Relaxed structures: WMoS2Se2

One point defect at a time was put into WMoS2Se2: Se vacancy (next to 3 W); W-on-Mo antisite. The perfect cell has 24 atoms. Its lattice was held, and the atoms relaxed.

A neutral Se vacancy (next to 3 W) in WMoS2Se2 (P3m1), 24-atom cell, relaxed in PBE+D3(BJ) (VASP):
{"group": "P3m1", "cell": {"a": 6.427, "c": 12.403}, "sites": [["Mo", "1a", 0, 0, 0.2556], ["Mo", "3d", 0.0001, 0.5001, 0.256], ["S", "1a", 0, 0, 0.8826], ["S", "1c", "2/3", "1/3", 0.3791], ["S", "3d", 0.0071, 0.5035, 0.876], ["S", "3d", 0.1663, 0.3326, 0.3791], ["Se", "1c", "2/3", "1/3", 0.1178], ["Se", "3d", 0.1668, 0.3337, 0.1178], ["Se", "3d", 0.5006, 0.0013, 0.6155], ["W", "1c", "2/3", "1/3", 0.754], ["W", "3d", 0.1596, 0.3192, 0.754]]}

A neutral W-on-Mo antisite in WMoS2Se2 (P3m1), 24-atom cell, relaxed in PBE+D3(BJ) (VASP):
{"group": "P3m1", "cell": {"a": 6.427, "c": 12.403}, "sites": [["Mo", "3d", 0.5005, 0.0009, 0.255], ["S", "1a", 0, 0, 0.879], ["S", "1c", "2/3", "1/3", 0.3784], ["S", "3d", 0.1666, 0.3332, 0.3785], ["S", "3d", 0.5, 0, 0.879], ["Se", "1a", 0, 0, 0.6158], ["Se", "1c", "2/3", "1/3", 0.1167], ["Se", "3d", 0.1669, 0.3337, 0.1169], ["Se", "3d", 0.5, 0, 0.6158], ["W", "1a", 0, 0, 0.2555], ["W", "1c", "2/3", "1/3", 0.7547], ["W", "3d", 0.1667, 0.3334, 0.7548]]}
